Relaxed structures: ReRuB4

One point defect at a time was put into ReRuB4: B vacancy (site 1 of 2); Ru vacancy; Re vacancy. The perfect cell has 24 atoms. Its lattice was held, and the atoms relaxed.

A neutral Ru vacancy in ReRuB4 (P-6m2), 24-atom cell, relaxed in r2SCAN (VASP):
{"group": "P-6m2", "cell": {"a": 5.817, "c": 7.358}, "sites": [["B", "2h", "1/3", "2/3", 0.1963], ["B", "2i", "2/3", "1/3", 0.2852], ["B", "6n", 0.1656, 0.3312, 0.2974], ["B", "6n", 0.3387, 0.1694, 0.1986], ["Re", "1d", "1/3", "2/3", 0.5], ["Re", "3k", 0.3362, 0.1681, 0.5], ["Ru", "3j", 0.1672, 0.3345, 0]]}

A neutral Ru vacancy in ReRuB4 (P-6m2), 24-atom cell, relaxed in PBEsol (Quantum ESPRESSO):
{"group": "P-6m2", "cell": {"a": 5.785, "c": 7.337}, "sites": [["B", "2g", 0, 0, 0.2886], ["B", "2i", "2/3", "1/3", 0.196], ["B", "6n", 0.0021, 0.501, 0.2975], ["B", "6n", 0.1634, 0.3269, 0.1972], ["Re", "1f", "2/3", "1/3", 0.5], ["Re", "3k", 0.1653, 0.3305, 0.5], ["Ru", "3j", 0.5006, 0.0011, 0]]}

A neutral Re vacancy in ReRuB4 (P-6m2), 24-atom cell, relaxed in r2SCAN (VASP):
{"group": "P-6m2", "cell": {"a": 5.817, "c": 7.358}, "sites": [["B", "2g", 0, 0, 0.2007], ["B", "2h", "1/3", "2/3", 0.3041], ["B", "6n", 0.3232, 0.1616, 0.2995], ["B", "6n", 0.5002, 0.0005, 0.2007], ["Re", "3k", 0.5009, 0.0018, 0.5], ["Ru", "1c", "1/3", "2/3", 0], ["Ru", "3j", 0.3334, 0.1667, 0]]}

A neutral Re vacancy in ReRuB4 (P-6m2), 24-atom cell, relaxed in PBEsol (Quantum ESPRESSO):
{"group": "P-6m2", "cell": {"a": 5.785, "c": 7.337}, "sites": [["B", "2g", 0, 0, 0.1978], ["B", "2h", "1/3", "2/3", 0.3038], ["B", "6n", 0.3216, 0.1608, 0.3007], ["B", "6n", 0.5004, 0.0009, 0.2005], ["Re", "3k", 0.5008, 0.0015, 0.5], ["Ru", "1c", "1/3", "2/3", 0], ["Ru", "3j", 0.3341, 0.167, 0]]}
